Relaxed structures: Na2Ga2SSe3

One point defect at a time was put into Na2Ga2SSe3: Na vacancy; Ga vacancy. The perfect cell has 48 atoms. Its lattice was held, and the atoms relaxed.

Na2Ga2SSe3 (C2), relaxed in PBEsol:
{"group": "C2", "cell": {"a": 11.229, "b": 6.61, "c": 6.535, "beta": 124.07}, "sites": [["Ga", "4c", 0.1225, 0.5177, 0.3777], ["Na", "4c", 0.1128, 0.0006, 0.8547], ["S", "2b", 0, 0.6991, 0.5], ["Se", "2a", 0, 0.3251, 0], ["Se", "4c", 0.2499, 0.2672, 0.6956]]}

A neutral Na vacancy in Na2Ga2SSe3 (C2), 48-atom cell, relaxed in PBEsol:
47
Lattice="11.2242 0 -0.3283 5.6121 9.9143 -0.1641 4.2208 0 10.7081" pbc="T T T"
Se 5.558 5.478 -0.145
Na 9.606 6.568 0.618
Na 3.935 3.298 0.774
Na 9.831 0.056 1.021
Se 7.395 1.71 1.333
Se 13.046 5.1 1.275
Se 7.421 8.217 1.555
Ga 11.391 3.393 1.676
Ga 5.681 0.101 1.823
Ga 5.655 6.62 1.963
S 9.557 4.535 2.443
S 3.863 1.263 2.616
S 15.257 7.836 2.658
Ga 7.77 3.275 3.121
Ga 13.318 6.711 3.059
Se 11.477 1.577 3.253
Se 11.544 8.316 3.335
Ga 2.082 0.041 3.371
Se 6.003 4.847 3.564
Na 9.444 6.58 4.34
Na 3.717 3.303 4.554
Se 13.107 5.422 5.1
Se 8.061 2.127 5.214
Na 16.692 6.839 5.262
Se 7.734 8.718 5.281
Na 11.034 3.129 5.592
Na 11.88 9.886 5.841
Se 14.775 8.566 6.462
Se 3.919 1.692 6.946
Se 9.463 5.198 6.868
Ga 13.385 0.133 7.139
Ga 7.733 3.545 7.138
Ga 13.317 6.76 7.121
S 11.551 1.364 7.708
S 5.863 4.731 7.664
S 11.554 7.993 7.9
Ga 15.425 3.447 8.24
Ga 9.705 0.204 8.381
Ga 9.706 6.865 8.585
Se 13.773 5.109 8.822
Se 19.279 8.512 8.811
Se 8.115 1.947 8.919
Na 17.119 6.621 9.413
Na 11.55 3.368 9.595
Na 11.954 9.885 9.904
Se 15.624 2.183 10.292
Se 15.278 8.82 10.267

A neutral Ga vacancy in Na2Ga2SSe3 (C2), 48-atom cell, spin-polarized, relaxed in PBEsol:
47
Lattice="11.2242 0 -0.3283 5.6121 9.9143 -0.1641 4.2208 0 10.7081" pbc="T T T"
Se 5.799 5.543 -0.135
Na 9.027 6.531 0.205
Na 9.164 0.014 0.679
Na 4.524 2.951 1.11
Se 13.243 4.73 1.284
Se 7.41 8.531 1.53
Se 7.139 1.705 1.691
Ga 11.22 3.461 1.719
Se 11.579 8.513 1.747
Ga 5.789 6.797 1.961
S 15.144 7.934 2.317
S 9.419 4.709 2.371
Ga 13.19 6.787 2.525
S 4.169 1.221 3.235
Ga 7.687 3.421 3.242
Ga 2.192 0.262 3.453
Se 11.646 1.908 3.51
Se 5.936 5.054 3.637
Na 14.439 3.608 3.941
Na 9.64 6.679 4.343
Na 15.571 9.802 4.433
Se 12.597 5.958 4.736
Se 7.959 2.103 5.296
Se 7.564 8.759 5.267
Na 5.585 0.382 5.477
Na 11.612 3.422 6.159
Na 6.281 6.38 6.191
Se 14.845 1.93 6.514
Se 15.276 8.178 6.786
Se 9.292 5.121 6.867
Ga 13.257 6.909 6.874
Ga 13.356 0.139 7.12
Ga 7.795 3.249 7.411
S 11.52 8.152 7.63
S 11.55 1.268 7.969
S 5.982 4.475 8.11
Ga 15.232 3.474 8.297
Se 13.384 5.034 8.393
Ga 9.883 6.81 8.487
Ga 9.788 0.008 8.633
Se 19.529 8.543 8.746
Se 8.085 1.603 9.19
Na 18.087 6.238 9.675
Na 5.556 0.1 9.842
Na 11.95 3.17 10.029
Se 15.709 8.051 10.105
Se 14.992 2.249 10.378
